Magnetic moments of Mn8Fe4B (Fd-3m)

The starting structure is that of Mg8Pt4B (Fd-3m), with Mg replaced by Mn, and Pt replaced by Fe.

Method
VASP relaxed the atoms and the lattice in PBE, with PBE PAW potentials (B, Mn_pv, Fe_pv), a 520 eV cutoff, Gaussian smearing of 0.1 eV and 4×4×4 k-points along the computed cell's own vectors. The spins are collinear and spin–orbit coupling is left out, so no moment has an orbital part. An atom's moment is the part within a sphere round it, so the atoms' moments needn't add up to the cell's. In a test, such moments on V to Ni lay typically 0.2 to 0.4 μB from measured ordered moments.

Computing times, on virtual CPUs of a shared server
Method | k-points | Work | Runs | Total CPU time
PBE (VASP) | 4×4×4 | 1 cell of 26 atoms, relaxed | 4 | 39 h
A total includes any relaxation, mostly from another method's geometry, and further runs for band edges, spin states, other properties or references, whose cells and meshes can differ.

The PBE formation energy is against the pure elements, each relaxed by the same method, and has no fitted corrections. In a test on known compounds, such values lay typically 0.05 eV per atom from measured enthalpies, and over 0.18 in one case of ten.

Structure
The crystal is cubic, Fd-3m (No. 227, origin choice 1), with a = 10.759 Å. These and the sites are of the conventional cell, and the computed one has 26 atoms.

Element | Site | Position | Spin moment in PBE (μB)
B | 8b | 0, 0, 1/2 | 0.06
Mn | 48f | 0, 0, 0.2047 | 2.62
Mn | 16d | 0.1250, 0.1250, 0.6250 | −2.44
Fe | 32e | 0.1055, 0.1055, 0.3945 | −0.28

Results
Property | Method and value
Net spin moment of the 26-atom cell | PBE gives 19.80 μB
Formation energy | PBE gives 0.240 eV/atom
Volume | PBE gives 11.98 Å³ per atom

In PBE the state given has antiparallel spins that don't cancel, and no gap or one of under 0.1 eV. Its spins started with sizes of 4 μB on Mn and 3 μB on Fe. The crystal was relaxed from a start with parallel spins. No other order was tried, so the true one is left open. The relaxation kept the symmetry of the atoms and their starting spins. Any distortions of under 0.02 Å were then averaged out.

As the formation energy is positive, the crystal is unstable against its elements in this method.